Computed properties of Na3PS2Se2 (P21)

This crystal was derived from Na3PS2Se2 (Ccc2; itself made from Na3PS4 by substitution) by rearranging the S and Se atoms into a pattern of space group P21.

We optimised the atoms and lattice with plane-wave PBEsol in VASP, keeping the symmetry. We then ran the hybrid HSEsol (VASP) on the result. For comparison we relaxed it with the machine-learned potential MACE-MPA-0.

Computing times, on virtual CPUs of a shared server
Method | k-points | One run
PBEsol (VASP) | 4×4×4 | 2.8 min on 2 CPUs
LAK (VASP) | 4×4×4 | 11 min on 2 CPUs
HSEsol (VASP) | 2×2×2 | 5.4 min on 4 CPUs
MACE-MPA-0 | n/a | under 1 s on 1 CPU
One run is the wall time to compute the 16-atom cell from scratch, at fixed geometry with those k-points, plus any analysis of its bands, orbitals and charges, which differs between methods.

The formation energy's elemental references include orthorhombic P and the S8 molecule.

The crystal is monoclinic (P21). Its primitive cell in extended XYZ format, in Å:
16
Lattice="-5.0884 4.9189 0 5.1369 4.9716 0 0 0 -7.0578" pbc="T T T"
Na -0.256 9.545 -6.958
Na 0.329 5.291 -3.429
Na -5.007 4.842 -3.427
Na -0.057 5.022 -6.956
Na -2.229 2.812 -3.587
Na -2.835 7.052 -0.058
P -2.598 2.517 -0.038
P -2.466 7.347 -3.567
S -2.372 5.609 -2.471
S -2.692 4.256 -5.999
S 0.94 7.41 -1.337
S -0.867 7.426 -4.866
Se 2.475 5.758 -5.697
Se 2.686 4.159 -2.168
Se 0.71 2.505 -4.716
Se -0.686 2.44 -1.187

Band gap (eV): PBEsol gives 1.43, HSEsol gives 2.42
Formation energy (eV/atom): PBEsol gives −0.819, MACE-MPA-0 gives −0.830
Volume per atom (Å³): PBEsol gives 22.31, MACE-MPA-0 gives 23.75
Bulk modulus (GPa): MACE-MPA-0 gives 20

In PBEsol the gap is direct in this ordered cell; the valence edge is mainly Se p and S p; the conduction edge is mainly P s, Se p and S p.

At 0 K, MACE-MPA-0 finds no imaginary vibration at the zone centre. In PBEsol another ordering, of space group Fmm2, lies 5 meV/atom lower.